ZrTaMo2Si2 (Cm)

ZrTaMo2Si2 was derived from HfTaMo2Si2 (Cm; itself made from Ta2Si by substitution) by replacing Hf by Zr.

We optimised the atoms and lattice with plane-wave r2SCAN, keeping the symmetry. For comparison we relaxed it with PBEsol.

Computing times, on virtual CPUs of a shared Intel Xeon server
Method | k-points | One run
r2SCAN | 10×10×9 | 2.1 min on 2 CPUs
PBEsol | 10×10×9 | 3.2 min on 1 CPU
r2SCAN+rVV10 | 10×10×9 | 2.7 min on 1 CPU
HSE06 | 8×8×7 | 2.8 min on 4 CPUs
HISS | 8×8×7 | 3 min on 4 CPUs
One run is the wall time to compute the 6-atom cell from scratch, at fixed geometry with those k-points, plus any analysis of its bands, orbitals and charges, which differs between methods.

The plasma energy is the unscreened one, from the bands' slopes on the Fermi surface, which was sampled on a fine grid of its own, and not on the k-mesh. It is not the plasmon's energy, which is shifted by transitions between bands. Among metals that have been measured, Drude fits to optical data mostly come within 10% of such values for simple and noble metals. They are up to about 40% lower for transition metals and their compounds, and lower still for strongly correlated ones. The mean over directions is a root mean square. Spin-orbit coupling can matter with Ta: in tests on metals with 5d elements, it lowered the plasma energy by 5% typically and 17% at most. The resistivity is only the part that phonons cause in a perfect, ordered crystal, by the Boltzmann equation with harmonic phonons and no thermal expansion. In tests, half of 74 compounds measured 1.1 to 2 times r2SCAN's value, or 1.2 to 2.1 times PBEsol's, in part from their defects. A quarter measured more, carbides often several times as much, and a few about a third less than was computed. Spin-orbit coupling is left out, and can matter with Ta: in tests with Ta, W, Re, Ir and Pt, leaving it out put the resistivity 4 to 36% low. With a mean free path under about 3 nm a real metal's resistivity begins to saturate. That is left out, and may be why PBEsol puts titanium's and vanadium's about 25% high. Vanadium's is 60% high in r2SCAN, which makes its coupling too strong. The mean over directions is the inverse of the mean conductivity, and is near a polycrystal's value.

The crystal is monoclinic (Cm). Its primitive cell in JSON:
{"lattice_angstrom": [[4.2958, -2.54, 0.0121], [4.2958, 2.54, 0.0121], [-4.2842, 0.0, 4.3699]], "species": ["Si", "Si", "Mo", "Mo", "Zr", "Ta"], "fractional": [[0.2506, 0.7561, 0.9929], [0.7561, 0.2506, 0.9929], [0.6746, 0.6746, 0.8387], [0.8165, 0.8165, 0.4861], [0.1517, 0.1517, 0.4991], [0.3505, 0.3505, 0.1902]]}

At 0 K, r2SCAN finds no imaginary vibration in a supercell of 48 atoms.

Method | Formation energy (eV/atom) | Volume per atom (Å³) | Resistivity from phonons at 300 K (mean over directions), in μΩ cm | Drude plasma energy (mean over directions), in eV
r2SCAN | −0.494 | 15.94 | 49.9 | 3.58
PBEsol | −0.521 | 15.67 | 50.0 | 3.65

It has no band gap in r2SCAN. It has none in HSE06 or HISS either.